Relaxed structures: MgCdO2

Biaxial strain was applied to MgCdO2 in the (0001) plane. Positive strain is tensile. Indices refer to the conventional cell of the ordered crystal (R-3m). The atoms and the rest of the lattice relaxed, so that the only stress is the imposed one.

MgCdO2 (R-3m), relaxed in rev-vdW-DF2 (VASP):
{"group": "R-3m", "cell": {"a": 3.156, "c": 15.817}, "sites": [["Cd", "3b", 0, 0, 0.5], ["Mg", "3a", 0, 0, 0], ["O", "6c", 0, 0, 0.2613]]}

MgCdO2 (R-3m), relaxed in mBEEF (VASP):
{"group": "R-3m", "cell": {"a": 3.149, "c": 15.773}, "sites": [["Cd", "3b", 0, 0, 0.5], ["Mg", "3a", 0, 0, 0], ["O", "6c", 0, 0, 0.2612]]}

MgCdO2 (R-3m), relaxed in MS2 (VASP):
{"group": "R-3m", "cell": {"a": 3.136, "c": 15.759}, "sites": [["Cd", "3b", 0, 0, 0.5], ["Mg", "3a", 0, 0, 0], ["O", "6c", 0, 0, 0.2614]]}

MgCdO2 (R-3m), relaxed in HSE06 (VASP):
{"group": "R-3m", "cell": {"a": 3.144, "c": 15.711}, "sites": [["Cd", "3b", 0, 0, 0.5], ["Mg", "3a", 0, 0, 0], ["O", "6c", 0, 0, 0.2604]]}

MgCdO2 (R-3m), relaxed in LDA (SIESTA):
{"group": "R-3m", "cell": {"a": 3.115, "c": 15.478}, "sites": [["Cd", "3b", 0, 0, 0.5], ["Mg", "3a", 0, 0, 0], ["O", "6c", 0, 0, 0.2602]]}

MgCdO2 (R-3m), -1% biaxial strain in the (0001) plane, relaxed in r2SCAN (VASP):
{"group": "R-3m", "cell": {"a": 3.109, "c": 15.858}, "sites": [["Cd", "3b", 0, 0, 0.5], ["Mg", "3a", 0, 0, 0], ["O", "6c", 0, 0, 0.2612]]}

MgCdO2 (R-3m), -1% biaxial strain in the (0001) plane, relaxed in PBEsol (Quantum ESPRESSO):
{"group": "R-3m", "cell": {"a": 3.112, "c": 15.817}, "sites": [["Cd", "3b", 0, 0, 0.5], ["Mg", "3a", 0, 0, 0], ["O", "6c", 0, 0, 0.2608]]}

MgCdO2 (R-3m), -1% biaxial strain in the (0001) plane, relaxed in rev-vdW-DF2 (VASP):
{"group": "R-3m", "cell": {"a": 3.125, "c": 15.926}, "sites": [["Cd", "3b", 0, 0, 0.5], ["Mg", "3a", 0, 0, 0], ["O", "6c", 0, 0, 0.2614]]}

MgCdO2 (R-3m), -1% biaxial strain in the (0001) plane, relaxed in mBEEF (VASP):
{"group": "R-3m", "cell": {"a": 3.117, "c": 15.875}, "sites": [["Cd", "3b", 0, 0, 0.5], ["Mg", "3a", 0, 0, 0], ["O", "6c", 0, 0, 0.2614]]}

MgCdO2 (R-3m), -1% biaxial strain in the (0001) plane, relaxed in MS2 (VASP):
{"group": "R-3m", "cell": {"a": 3.105, "c": 15.871}, "sites": [["Cd", "3b", 0, 0, 0.5], ["Mg", "3a", 0, 0, 0], ["O", "6c", 0, 0, 0.2616]]}

MgCdO2 (R-3m), -1% biaxial strain in the (0001) plane, relaxed in HSE06 (VASP):
{"group": "R-3m", "cell": {"a": 3.113, "c": 15.814}, "sites": [["Cd", "3b", 0, 0, 0.5], ["Mg", "3a", 0, 0, 0], ["O", "6c", 0, 0, 0.2606]]}

MgCdO2 (R-3m), -1% biaxial strain in the (0001) plane, relaxed in LDA (SIESTA):
{"group": "R-3m", "cell": {"a": 3.084, "c": 15.593}, "sites": [["Cd", "3b", 0, 0, 0.5], ["Mg", "3a", 0, 0, 0], ["O", "6c", 0, 0, 0.2604]]}

MgCdO2 (R-3m), +1% biaxial strain in the (0001) plane, relaxed in r2SCAN (VASP):
{"group": "R-3m", "cell": {"a": 3.172, "c": 15.646}, "sites": [["Cd", "3b", 0, 0, 0.5], ["Mg", "3a", 0, 0, 0], ["O", "6c", 0, 0, 0.2608]]}

MgCdO2 (R-3m), +1% biaxial strain in the (0001) plane, relaxed in PBEsol (Quantum ESPRESSO):
{"group": "R-3m", "cell": {"a": 3.175, "c": 15.593}, "sites": [["Cd", "3b", 0, 0, 0.5], ["Mg", "3a", 0, 0, 0], ["O", "6c", 0, 0, 0.2604]]}

MgCdO2 (R-3m), +1% biaxial strain in the (0001) plane, relaxed in rev-vdW-DF2 (VASP):
{"group": "R-3m", "cell": {"a": 3.188, "c": 15.708}, "sites": [["Cd", "3b", 0, 0, 0.5], ["Mg", "3a", 0, 0, 0], ["O", "6c", 0, 0, 0.2611]]}

MgCdO2 (R-3m), +1% biaxial strain in the (0001) plane, relaxed in mBEEF (VASP):
{"group": "R-3m", "cell": {"a": 3.18, "c": 15.672}, "sites": [["Cd", "3b", 0, 0, 0.5], ["Mg", "3a", 0, 0, 0], ["O", "6c", 0, 0, 0.2611]]}

MgCdO2 (R-3m), +1% biaxial strain in the (0001) plane, relaxed in MS2 (VASP):
{"group": "R-3m", "cell": {"a": 3.168, "c": 15.648}, "sites": [["Cd", "3b", 0, 0, 0.5], ["Mg", "3a", 0, 0, 0], ["O", "6c", 0, 0, 0.2612]]}

MgCdO2 (R-3m), +1% biaxial strain in the (0001) plane, relaxed in HSE06 (VASP):
{"group": "R-3m", "cell": {"a": 3.176, "c": 15.608}, "sites": [["Cd", "3b", 0, 0, 0.5], ["Mg", "3a", 0, 0, 0], ["O", "6c", 0, 0, 0.2603]]}

MgCdO2 (R-3m), +1% biaxial strain in the (0001) plane, relaxed in LDA (SIESTA):
{"group": "R-3m", "cell": {"a": 3.146, "c": 15.363}, "sites": [["Cd", "3b", 0, 0, 0.5], ["Mg", "3a", 0, 0, 0], ["O", "6c", 0, 0, 0.26]]}

MgCdO2 (R-3m), +2% biaxial strain in the (0001) plane, relaxed in r2SCAN (VASP):
{"group": "R-3m", "cell": {"a": 3.203, "c": 15.54}, "sites": [["Cd", "3b", 0, 0, 0.5], ["Mg", "3a", 0, 0, 0], ["O", "6c", 0, 0, 0.2607]]}

MgCdO2 (R-3m), +2% biaxial strain in the (0001) plane, relaxed in PBEsol (Quantum ESPRESSO):
{"group": "R-3m", "cell": {"a": 3.207, "c": 15.481}, "sites": [["Cd", "3b", 0, 0, 0.5], ["Mg", "3a", 0, 0, 0], ["O", "6c", 0, 0, 0.2602]]}

MgCdO2 (R-3m), +2% biaxial strain in the (0001) plane, relaxed in rev-vdW-DF2 (VASP):
{"group": "R-3m", "cell": {"a": 3.219, "c": 15.599}, "sites": [["Cd", "3b", 0, 0, 0.5], ["Mg", "3a", 0, 0, 0], ["O", "6c", 0, 0, 0.2609]]}

MgCdO2 (R-3m), +2% biaxial strain in the (0001) plane, relaxed in mBEEF (VASP):
{"group": "R-3m", "cell": {"a": 3.212, "c": 15.571}, "sites": [["Cd", "3b", 0, 0, 0.5], ["Mg", "3a", 0, 0, 0], ["O", "6c", 0, 0, 0.2609]]}

MgCdO2 (R-3m), +2% biaxial strain in the (0001) plane, relaxed in MS2 (VASP):
{"group": "R-3m", "cell": {"a": 3.199, "c": 15.536}, "sites": [["Cd", "3b", 0, 0, 0.5], ["Mg", "3a", 0, 0, 0], ["O", "6c", 0, 0, 0.2611]]}

MgCdO2 (R-3m), +2% biaxial strain in the (0001) plane, relaxed in HSE06 (VASP):
{"group": "R-3m", "cell": {"a": 3.207, "c": 15.505}, "sites": [["Cd", "3b", 0, 0, 0.5], ["Mg", "3a", 0, 0, 0], ["O", "6c", 0, 0, 0.2601]]}

MgCdO2 (R-3m), +2% biaxial strain in the (0001) plane, relaxed in LDA (SIESTA):
{"group": "R-3m", "cell": {"a": 3.177, "c": 15.249}, "sites": [["Cd", "3b", 0, 0, 0.5], ["Mg", "3a", 0, 0, 0], ["O", "6c", 0, 0, 0.2598]]}

MgCdO2 (R-3m), +2% biaxial strain in the (0001) plane, other dimensions held, relaxed in r2SCAN (VASP):
{"group": "R-3m", "cell": {"a": 3.203, "c": 15.752}, "sites": [["Cd", "3b", 0, 0, 0.5], ["Mg", "3a", 0, 0, 0], ["O", "6c", 0, 0, 0.2606]]}

MgCdO2 (R-3m), +2% biaxial strain in the (0001) plane, other dimensions held, relaxed in PBEsol (Quantum ESPRESSO):
{"group": "R-3m", "cell": {"a": 3.207, "c": 15.706}, "sites": [["Cd", "3b", 0, 0, 0.5], ["Mg", "3a", 0, 0, 0], ["O", "6c", 0, 0, 0.2601]]}

MgCdO2 (R-3m), +2% biaxial strain in the (0001) plane, other dimensions held, relaxed in rev-vdW-DF2 (VASP):
{"group": "R-3m", "cell": {"a": 3.219, "c": 15.817}, "sites": [["Cd", "3b", 0, 0, 0.5], ["Mg", "3a", 0, 0, 0], ["O", "6c", 0, 0, 0.2609]]}

MgCdO2 (R-3m), +2% biaxial strain in the (0001) plane, other dimensions held, relaxed in mBEEF (VASP):
{"group": "R-3m", "cell": {"a": 3.212, "c": 15.773}, "sites": [["Cd", "3b", 0, 0, 0.5], ["Mg", "3a", 0, 0, 0], ["O", "6c", 0, 0, 0.2608]]}

MgCdO2 (R-3m), +2% biaxial strain in the (0001) plane, other dimensions held, relaxed in MS2 (VASP):
{"group": "R-3m", "cell": {"a": 3.199, "c": 15.759}, "sites": [["Cd", "3b", 0, 0, 0.5], ["Mg", "3a", 0, 0, 0], ["O", "6c", 0, 0, 0.261]]}

MgCdO2 (R-3m), +2% biaxial strain in the (0001) plane, other dimensions held, relaxed in HSE06 (VASP):
{"group": "R-3m", "cell": {"a": 3.207, "c": 15.711}, "sites": [["Cd", "3b", 0, 0, 0.5], ["Mg", "3a", 0, 0, 0], ["O", "6c", 0, 0, 0.26]]}

MgCdO2 (R-3m), +2% biaxial strain in the (0001) plane, other dimensions held, relaxed in LDA (SIESTA):
{"group": "R-3m", "cell": {"a": 3.177, "c": 15.478}, "sites": [["Cd", "3b", 0, 0, 0.5], ["Mg", "3a", 0, 0, 0], ["O", "6c", 0, 0, 0.2597]]}
